Computed properties of Sc3C (P63/mcm)

This crystal was modelled from Sc3O (P63/mcm) by replacing O by C.

How was it computed?
The geometry is from r2SCAN (our DFT code, 500 eV cutoff) under symmetry constraints. Values from PBEsol (our DFT code) follow a separate relaxation.

Computing times, on virtual CPUs of a shared Intel Xeon server
Method | k-points | One run
r2SCAN (our DFT code) | 8×8×7 | 2.5 min on 1 CPU
PBEsol (our DFT code) | 8×8×7 | 70 s on 1 CPU
MS-B86bl (VASP) | 8×8×7 | not given
HSE06 (our DFT code) | 7×7×6 | 2.7 min on 6 CPUs
HSE12 (our DFT code) | 7×7×6 | 3 min on 6 CPUs
One run is the wall time to compute the 8-atom cell from scratch, at fixed geometry with those k-points, plus any analysis of its bands, orbitals and charges, which differs between methods.

The formation energy's elemental references include diamond-cubic C. The resistivity is only the part that phonons cause in a perfect, ordered crystal, by the Boltzmann equation with harmonic phonons and no thermal expansion. In tests, half of 74 compounds measured 1.1 to 2 times r2SCAN's value, or 1.2 to 2.1 times PBEsol's, in part from their defects. A quarter measured more, carbides often several times as much, and a few about a third less than was computed. With a mean free path under about 3 nm a real metal's resistivity begins to saturate. That is left out, and may be why PBEsol puts titanium's and vanadium's about 25% high. Vanadium's is 60% high in r2SCAN, which makes its coupling too strong. The mean over directions is the inverse of the mean conductivity, and is near a polycrystal's value.

Where are the atoms?
{"space_group": "P63/mcm (No. 193)", "abc_angstrom": [5.8, 5.8, 5.69], "angles": [90, 90, 120], "sites": [["C", "2b", 0, 0, 0], ["Sc", "6g", 0, 0.3003, 0.25]]}

What does the calculation predict?
Formation energy (eV/atom): r2SCAN gives −0.343, PBEsol gives −0.247
Volume per atom (Å³): r2SCAN gives 20.72, PBEsol gives 19.88
Resistivity from phonons at 300 K (mean over directions), in μΩ cm: r2SCAN gives 62.0, PBEsol gives 65.3
Bulk modulus (GPa): PBEsol gives 57

It has no band gap in r2SCAN, and the states at the Fermi level are mainly Sc d. It has none in HSE06 or HSE12 either. The machine-learned potential SevenNet-0 disagrees on the bulk modulus, giving 80 GPa.

What is known of its stability?
At 0 K, r2SCAN finds no imaginary vibration in a supercell of 64 atoms, though the machine-learned potential SevenNet-0 finds it unstable, with imaginary vibration at the zone centre (down to 601i cm⁻¹).